Relaxed structures: PbHgSe2

In PbHgSe2 at 1 GPa, every Hg atom was replaced by Mg, Zn or Cd. Each began in the structure of PbHgSe2, and the atoms and the lattice relaxed at 1 GPa within its symmetry.

PbMgSe2 (R-3m), at 1 GPa, relaxed in r2SCAN (VASP):
{"group": "R-3m", "cell": {"a": 4.072, "c": 20.462}, "sites": [["Mg", "3b", 0, 0, 0.5], ["Pb", "3a", 0, 0, 0], ["Se", "6c", 0, 0, 0.2382]]}

PbMgSe2 (R-3m), at 1 GPa, relaxed in PBEsol (VASP):
{"group": "R-3m", "cell": {"a": 4.05, "c": 20.226}, "sites": [["Mg", "3b", 0, 0, 0.5], ["Pb", "3a", 0, 0, 0], ["Se", "6c", 0, 0, 0.2386]]}

PbZnSe2 (R-3m), at 1 GPa, relaxed in r2SCAN (VASP):
{"group": "R-3m", "cell": {"a": 4.003, "c": 20.201}, "sites": [["Pb", "3a", 0, 0, 0], ["Se", "6c", 0, 0, 0.2358], ["Zn", "3b", 0, 0, 0.5]]}

PbZnSe2 (R-3m), at 1 GPa, relaxed in PBEsol (VASP):
{"group": "R-3m", "cell": {"a": 3.968, "c": 19.934}, "sites": [["Pb", "3a", 0, 0, 0], ["Se", "6c", 0, 0, 0.2354], ["Zn", "3b", 0, 0, 0.5]]}

PbCdSe2 (R-3m), at 1 GPa, relaxed in r2SCAN (VASP):
{"group": "R-3m", "cell": {"a": 4.172, "c": 20.448}, "sites": [["Cd", "3b", 0, 0, 0.5], ["Pb", "3a", 0, 0, 0], ["Se", "6c", 0, 0, 0.2418]]}

PbCdSe2 (R-3m), at 1 GPa, relaxed in PBEsol (VASP):
{"group": "R-3m", "cell": {"a": 4.135, "c": 20.152}, "sites": [["Cd", "3b", 0, 0, 0.5], ["Pb", "3a", 0, 0, 0], ["Se", "6c", 0, 0, 0.2415]]}
